Relaxed structures: YTaO4

Biaxial strain was applied to YTaO4 in the (100) plane. Positive strain is tensile. Indices refer to the conventional cell of the ordered crystal (P2/c). The atoms and the rest of the lattice relaxed, so that the only stress is the imposed one.

YTaO4 (P2/c), +2% biaxial strain in the (100) plane, relaxed in PBEsol (VASP):
{"group": "P2/c", "cell": {"a": 5.038, "b": 5.53, "c": 5.392, "beta": 96.91}, "sites": [["O", "4g", 0.2326, 0.4337, 0.5029], ["O", "4g", 0.2522, 0.0888, 0.8978], ["Ta", "2e", 0, 0.3118, 0.75], ["Y", "2f", 0.5, 0.2292, 0.25]]}

YTaO4 (P2/c), +3% biaxial strain in the (100) plane, relaxed in PBEsol (VASP):
{"group": "P2/c", "cell": {"a": 5.004, "b": 5.584, "c": 5.445, "beta": 96.89}, "sites": [["O", "4g", 0.231, 0.4292, 0.4978], ["O", "4g", 0.2535, 0.0938, 0.8962], ["Ta", "2e", 0, 0.3154, 0.75], ["Y", "2f", 0.5, 0.2252, 0.25]]}

YTaO4 (P2/c), +3% biaxial strain in the (100) plane, other dimensions held, relaxed in PBEsol (VASP):
{"group": "P2/c", "cell": {"a": 5.107, "b": 5.584, "c": 5.445, "beta": 96.93}, "sites": [["O", "4g", 0.2267, 0.4271, 0.4943], ["O", "4g", 0.2539, 0.0964, 0.8943], ["Ta", "2e", 0, 0.3162, 0.75], ["Y", "2f", 0.5, 0.2244, 0.25]]}
